Relaxed structures: PbBr2

Hydrostatic pressure was applied to PbBr2. The atoms and the lattice relaxed at each pressure.

PbBr2 (Pnma), relaxed in r2SCAN (VASP):
{"group": "Pnma", "cell": {"a": 8.14, "b": 4.741, "c": 9.793}, "sites": [["Br", "4c", 0.0127, 0.25, 0.1576], ["Br", "4c", 0.1416, 0.25, 0.5829], ["Pb", "4c", 0.2328, 0.25, 0.9192]]}

PbBr2 (Pnma), at 2 GPa, relaxed in r2SCAN (VASP):
{"group": "Pnma", "cell": {"a": 7.893, "b": 4.7, "c": 9.456}, "sites": [["Br", "4c", 0.0195, 0.25, 0.1641], ["Br", "4c", 0.1423, 0.25, 0.5774], ["Pb", "4c", 0.2355, 0.25, 0.9051]]}

PbBr2 (Pnma), at 2 GPa, relaxed in PBEsol (VASP):
{"group": "Pnma", "cell": {"a": 7.744, "b": 4.623, "c": 9.338}, "sites": [["Br", "4c", 0.0217, 0.25, 0.1663], ["Br", "4c", 0.1422, 0.25, 0.5767], ["Pb", "4c", 0.2361, 0.25, 0.9]]}

PbBr2 (Pnma), at 2 GPa, relaxed in LDA (Quantum ESPRESSO):
{"group": "Pnma", "cell": {"a": 7.636, "b": 4.558, "c": 9.212}, "sites": [["Br", "4c", 0.0242, 0.25, 0.1681], ["Br", "4c", 0.1424, 0.25, 0.5749], ["Pb", "4c", 0.2371, 0.25, 0.8964]]}

PbBr2 (Pnma), at 4 GPa, relaxed in r2SCAN (VASP):
{"group": "Pnma", "cell": {"a": 7.729, "b": 4.645, "c": 9.302}, "sites": [["Br", "4c", 0.0237, 0.25, 0.1681], ["Br", "4c", 0.1433, 0.25, 0.5739], ["Pb", "4c", 0.2372, 0.25, 0.8974]]}

PbBr2 (Pnma), at 4 GPa, relaxed in PBEsol (VASP):
{"group": "Pnma", "cell": {"a": 7.59, "b": 4.571, "c": 9.201}, "sites": [["Br", "4c", 0.0263, 0.25, 0.1704], ["Br", "4c", 0.1435, 0.25, 0.5727], ["Pb", "4c", 0.2375, 0.25, 0.893]]}

PbBr2 (Pnma), at 4 GPa, relaxed in LDA (Quantum ESPRESSO):
{"group": "Pnma", "cell": {"a": 7.498, "b": 4.513, "c": 9.104}, "sites": [["Br", "4c", 0.0278, 0.25, 0.1715], ["Br", "4c", 0.1437, 0.25, 0.5717], ["Pb", "4c", 0.2382, 0.25, 0.8909]]}

PbBr2 (Pnma), at 6 GPa, relaxed in r2SCAN (VASP):
{"group": "Pnma", "cell": {"a": 7.595, "b": 4.599, "c": 9.2}, "sites": [["Br", "4c", 0.0266, 0.25, 0.1711], ["Br", "4c", 0.1444, 0.25, 0.5714], ["Pb", "4c", 0.2382, 0.25, 0.8924]]}

PbBr2 (Pnma), at 6 GPa, relaxed in PBEsol (VASP):
{"group": "Pnma", "cell": {"a": 7.454, "b": 4.534, "c": 9.107}, "sites": [["Br", "4c", 0.0293, 0.25, 0.1736], ["Br", "4c", 0.1449, 0.25, 0.57], ["Pb", "4c", 0.238, 0.25, 0.8888]]}

PbBr2 (Pnma), at 6 GPa, relaxed in LDA (Quantum ESPRESSO):
{"group": "Pnma", "cell": {"a": 7.371, "b": 4.484, "c": 9.02}, "sites": [["Br", "4c", 0.0303, 0.25, 0.1745], ["Br", "4c", 0.1451, 0.25, 0.5694], ["Pb", "4c", 0.2384, 0.25, 0.8876]]}
